Relaxed structures: Sb2S3

In Sb2S3, one Sb atom in 16 (5-fold site) was replaced by Mn, Zn or In. All runs used one cell of 40 atoms, in which the atoms and the lattice relaxed.

Mn substituting for Sb (5-fold site) in Sb2S3 (Pnma), 1 in 16, spin-polarized, relaxed in r2SCAN+D3(BJ):
40
Lattice="7.6019 0 0 0 11.5093 0.0532 -3.801 0.0521 11.1833" pbc="T T T"
Sb 3.801 1.154 0.007
Mn 0 1.584 0.148
S 3.801 7.196 0.323
S 0 7.262 0.299
S 3.801 3.414 1.042
S 0 3.752 1.19
S 1.67 0.616 1.57
S 5.932 0.616 1.57
Sb 1.906 8.324 1.59
Sb 5.696 8.324 1.59
S 1.907 6.301 3.105
S 5.695 6.301 3.105
Sb 1.877 2.52 3.225
Sb 5.725 2.52 3.225
S 0 9.202 3.855
S 3.801 9.211 3.874
S 3.801 1.34 4.382
S 0 1.452 4.557
Sb 0 6.957 4.859
Sb 3.801 6.956 4.851
Sb -1.901 10.343 5.64
Sb 1.901 10.343 5.64
S -1.903 4.266 5.914
S 1.903 4.266 5.914
S -1.901 8.081 6.619
S 1.901 8.081 6.619
Sb 0 3.19 7.139
Sb 3.801 3.224 7.236
S 0 10.998 7.386
S 3.801 11.025 7.373
S 0 5.105 8.743
S 3.801 5.227 8.732
Sb 0 8.989 8.919
Sb 3.801 9.027 8.932
S -2.109 2.261 9.712
S 2.109 2.261 9.712
S -1.888 10.129 10.164
S 1.888 10.129 10.164
Sb -1.938 4.609 10.572
Sb 1.938 4.609 10.572

Mn substituting for Sb (5-fold site) in Sb2S3 (Pnma), 1 in 16, spin-polarized, relaxed in rVV10:
40
Lattice="7.774 0 0 0 11.5637 0.0609 -3.887 0.0596 11.2506" pbc="T T T"
Sb 3.887 1.142 0.01
Mn 0 1.598 0.148
S 3.887 7.211 0.319
S 0 7.29 0.286
S 3.887 3.451 1.07
S 0 3.758 1.217
S 1.678 0.594 1.558
S 6.096 0.594 1.558
Sb 1.947 8.386 1.606
Sb 5.827 8.386 1.606
S 1.948 6.28 3.125
S 5.826 6.28 3.125
Sb 1.919 2.55 3.247
Sb 5.855 2.55 3.247
S 0 9.257 3.854
S 3.887 9.266 3.867
S 3.887 1.351 4.433
S 0 1.448 4.609
Sb 0 6.963 4.882
Sb 3.887 6.969 4.883
Sb -1.943 10.424 5.705
Sb 1.943 10.424 5.705
S -1.937 4.281 5.937
S 1.937 4.281 5.937
S -1.952 8.115 6.708
S 1.952 8.115 6.708
Sb 0 3.168 7.173
Sb 3.887 3.207 7.279
S 3.887 11.151 7.444
S 0 11.095 7.459
S 0 5.182 8.781
S 3.887 5.305 8.755
Sb 0 8.994 8.997
Sb 3.887 9.072 9.006
S -2.179 2.264 9.755
S 2.179 2.264 9.755
S -1.913 10.189 10.257
S 1.913 10.189 10.257
Sb -1.976 4.673 10.609
Sb 1.976 4.673 10.609

Mn substituting for Sb (5-fold site) in Sb2S3 (Pnma), 1 in 16, spin-polarized, relaxed in r2SCAN+rVV10:
40
Lattice="7.6118 0 0 0 11.5264 0.0543 -3.8059 0.0532 11.195" pbc="T T T"
Sb 3.806 1.156 0.01
Mn 0 1.587 0.149
S 3.806 7.205 0.323
S 0 7.271 0.3
S 3.806 3.419 1.044
S 0 3.757 1.192
S 1.671 0.618 1.574
S 5.94 0.618 1.574
Sb 1.908 8.336 1.592
Sb 5.703 8.336 1.592
S 1.91 6.31 3.107
S 5.702 6.31 3.107
Sb 1.879 2.526 3.23
Sb 5.732 2.526 3.23
S 0 9.215 3.859
S 3.806 9.224 3.878
S 3.806 1.342 4.388
S 0 1.454 4.563
Sb 0 6.967 4.864
Sb 3.806 6.967 4.856
Sb -1.904 10.358 5.647
Sb 1.904 10.358 5.647
S -1.905 4.274 5.921
S 1.905 4.274 5.921
S -1.903 8.094 6.627
S 1.903 8.094 6.627
Sb 0 3.193 7.146
Sb 3.806 3.229 7.243
S 0 11.014 7.395
S 3.806 11.041 7.382
S 3.806 5.236 8.739
S 0 5.113 8.751
Sb 0 9.002 8.93
Sb 3.806 9.04 8.942
S -2.112 2.266 9.722
S 2.112 2.266 9.722
S -1.89 10.146 10.176
S 1.89 10.146 10.176
Sb -1.94 4.617 10.582
Sb 1.94 4.617 10.582

Zn substituting for Sb (5-fold site) in Sb2S3 (Pnma), 1 in 16, relaxed in r2SCAN+D3(BJ):
40
Lattice="7.5715 0 0 0 11.5072 0.0843 -3.7858 0.0823 11.149" pbc="T T T"
Zn 0 1.617 0.257
S 0 7.262 0.334
S 3.786 7.195 0.363
S 3.786 3.418 1.043
S 0 3.755 1.204
S 1.779 0.54 1.593
S 5.793 0.54 1.593
Sb 1.898 8.341 1.619
Sb 5.674 8.341 1.619
S 1.896 6.302 3.126
S 5.676 6.302 3.126
Sb 1.881 2.453 3.183
Sb 5.691 2.453 3.183
S 0 9.203 3.877
S 3.786 9.213 3.886
S 0 1.411 4.517
S 3.786 1.38 4.463
Sb 0 6.944 4.881
Sb 3.786 6.951 4.874
Sb 1.894 10.36 5.648
Sb 5.678 10.36 5.648
S -1.884 4.292 5.905
S 1.884 4.292 5.905
S -1.895 8.101 6.642
S 1.895 8.101 6.642
Sb 0 3.245 7.202
Sb 3.786 3.249 7.254
S 0 11.016 7.396
S 3.786 11.042 7.389
S 0 5.245 8.689
S 3.786 5.31 8.684
Sb 0 9 8.928
Sb 3.786 9.036 8.942
S -2.042 2.352 9.566
S 2.042 2.352 9.566
S -1.877 10.155 10.165
S 1.877 10.155 10.165
Sb -1.923 4.627 10.497
Sb 1.923 4.627 10.497
Sb 0 1.225 11.134

Zn substituting for Sb (5-fold site) in Sb2S3 (Pnma), 1 in 16, relaxed in rVV10:
40
Lattice="7.793 0 0 0 11.6253 0.0502 -3.8965 0.0504 11.1088" pbc="T T T"
Zn 0 1.598 0.298
S 0 7.321 0.276
S 3.897 7.264 0.303
S 3.897 3.455 1.053
S 0 3.777 1.244
S 1.832 0.513 1.593
S 5.961 0.513 1.593
Sb 1.951 8.446 1.578
Sb 5.842 8.446 1.578
S 1.956 6.311 3.077
S 5.837 6.311 3.077
Sb 1.935 2.512 3.201
Sb 5.858 2.512 3.201
S 0 9.287 3.8
S 3.897 9.298 3.805
S 0 1.411 4.535
S 3.897 1.4 4.491
Sb 0 6.974 4.826
Sb 3.897 6.989 4.821
Sb -1.945 10.476 5.626
Sb 1.945 10.476 5.626
S -1.92 4.318 5.83
S 1.92 4.318 5.83
S -1.953 8.167 6.648
S 1.953 8.167 6.648
Sb 0 3.196 7.129
Sb 3.897 3.211 7.181
S 0 11.161 7.372
S 3.897 11.203 7.359
S 0 5.297 8.629
S 3.897 5.372 8.6
Sb 0 9.041 8.893
Sb 3.897 9.095 8.898
S -2.107 2.336 9.461
S 2.107 2.336 9.461
S -1.926 10.239 10.142
S 1.926 10.239 10.142
Sb -1.978 4.662 10.409
Sb 1.978 4.662 10.409
Sb 0 1.19 11.089

Zn substituting for Sb (5-fold site) in Sb2S3 (Pnma), 1 in 16, relaxed in r2SCAN+rVV10:
40
Lattice="7.5833 0 0 0 11.523 0.0836 -3.7917 0.0817 11.156" pbc="T T T"
Zn 0 1.621 0.26
S 0 7.272 0.332
S 3.792 7.205 0.36
S 3.792 3.423 1.043
S 0 3.762 1.205
S 1.78 0.543 1.596
S 5.803 0.543 1.596
Sb 1.901 8.353 1.62
Sb 5.683 8.353 1.62
S 1.9 6.31 3.125
S 5.684 6.31 3.125
Sb 1.883 2.46 3.188
Sb 5.7 2.46 3.188
S 0 9.214 3.875
S 3.792 9.225 3.886
S 0 1.414 4.523
S 3.792 1.383 4.467
Sb 0 6.953 4.881
Sb 3.792 6.961 4.876
Sb 1.897 10.372 5.653
Sb 5.687 10.372 5.653
S -1.886 4.299 5.907
S 1.886 4.299 5.907
S -1.898 8.11 6.645
S 1.898 8.11 6.645
Sb 0 3.245 7.204
Sb 3.792 3.25 7.254
S 0 11.031 7.402
S 3.792 11.056 7.395
S 0 5.249 8.694
S 3.792 5.316 8.687
Sb 0 9.011 8.936
Sb 3.792 9.045 8.948
S -2.046 2.354 9.572
S 2.046 2.354 9.572
S -1.88 10.17 10.171
S 1.88 10.17 10.171
Sb -1.926 4.632 10.501
Sb 1.926 4.632 10.501
Sb 0 1.227 11.142

In substituting for Sb (5-fold site) in Sb2S3 (Pnma), 1 in 16, relaxed in r2SCAN+D3(BJ):
40
Lattice="7.6412 0 0 0 11.5092 0.0215 -3.8206 0.0211 11.1904" pbc="T T T"
Sb 3.821 1.134 0.008
In 0 1.498 0.165
S 0 7.245 0.294
S 3.821 7.203 0.305
S 3.821 3.404 1.01
S 0 3.769 1.18
Sb 1.915 8.309 1.573
Sb 5.726 8.309 1.573
S 1.849 0.509 1.69
S 5.792 0.509 1.69
S 1.921 6.291 3.095
S 5.72 6.291 3.095
Sb 1.912 2.511 3.259
Sb 5.729 2.511 3.259
S 0 9.193 3.847
S 3.821 9.205 3.864
S 0 1.44 4.541
S 3.821 1.388 4.498
Sb 3.821 6.941 4.826
Sb 0 6.948 4.852
Sb -1.912 10.329 5.62
Sb 1.912 10.329 5.62
S -1.911 4.276 5.897
S 1.911 4.276 5.897
S -1.901 8.071 6.608
S 1.901 8.071 6.608
Sb 0 3.195 7.125
Sb 3.821 3.209 7.202
S 0 11.001 7.367
S 3.821 10.988 7.358
S 0 5.144 8.699
S 3.821 5.22 8.709
Sb 0 8.993 8.884
Sb 3.821 8.98 8.902
S -2.015 2.266 9.572
S 2.015 2.266 9.572
S -1.92 10.092 10.147
S 1.92 10.092 10.147
Sb -1.927 4.586 10.505
Sb 1.927 4.586 10.505

In substituting for Sb (5-fold site) in Sb2S3 (Pnma), 1 in 16, relaxed in rVV10:
40
Lattice="7.8208 0 0 0 11.5661 0.0264 -3.9104 0.0258 11.2554" pbc="T T T"
Sb 3.91 1.113 0.022
In 0 1.479 0.165
S 3.91 7.227 0.292
S 0 7.277 0.277
S 3.91 3.435 1.044
S 0 3.78 1.219
Sb 1.959 8.376 1.58
Sb 5.861 8.376 1.58
S 1.893 0.47 1.709
S 5.928 0.47 1.709
S 1.966 6.272 3.106
S 5.855 6.272 3.106
Sb 1.955 2.554 3.289
Sb 5.866 2.554 3.289
S 0 9.25 3.837
S 3.91 9.26 3.852
S 0 1.443 4.589
S 3.91 1.403 4.553
Sb 3.91 6.953 4.848
Sb 0 6.955 4.865
Sb -1.956 10.41 5.677
Sb 1.956 10.41 5.677
S -1.948 4.3 5.918
S 1.948 4.3 5.918
S -1.95 8.104 6.687
S 1.95 8.104 6.687
Sb 0 3.185 7.165
Sb 3.91 3.198 7.243
S 0 11.1 7.43
S 3.91 11.105 7.422
S 0 5.227 8.739
S 3.91 5.299 8.741
Sb 0 9.001 8.949
Sb 3.91 9.013 8.969
S -2.064 2.272 9.587
S 2.064 2.272 9.587
S -1.953 10.148 10.23
S 1.953 10.148 10.23
Sb -1.97 4.643 10.547
Sb 1.97 4.643 10.547

In substituting for Sb (5-fold site) in Sb2S3 (Pnma), 1 in 16, relaxed in r2SCAN+rVV10:
40
Lattice="7.6504 0 0 0 11.5229 0.022 -3.8252 0.0215 11.1989" pbc="T T T"
Sb 3.825 1.135 0.01
In 0 1.499 0.166
S 3.825 7.21 0.304
S 0 7.252 0.294
S 3.825 3.407 1.012
S 0 3.772 1.183
Sb 1.917 8.32 1.573
Sb 5.733 8.32 1.573
S 1.851 0.51 1.694
S 5.799 0.51 1.694
S 1.923 6.298 3.096
S 5.727 6.298 3.096
Sb 1.914 2.516 3.263
Sb 5.736 2.516 3.263
S 0 9.204 3.848
S 3.825 9.216 3.866
S 0 1.442 4.545
S 3.825 1.389 4.503
Sb 3.825 6.949 4.829
Sb 0 6.957 4.855
Sb -1.915 10.342 5.625
Sb 1.915 10.342 5.625
S -1.913 4.283 5.901
S 1.913 4.283 5.901
S -1.903 8.082 6.614
S 1.903 8.082 6.614
Sb 0 3.197 7.13
Sb 3.825 3.211 7.206
S 0 11.015 7.375
S 3.825 11.001 7.365
S 0 5.15 8.705
S 3.825 5.226 8.714
Sb 0 9.003 8.892
Sb 3.825 8.989 8.91
S -2.018 2.269 9.579
S 2.018 2.269 9.579
S -1.922 10.106 10.156
S 1.922 10.106 10.156
Sb -1.929 4.592 10.513
Sb 1.929 4.592 10.513
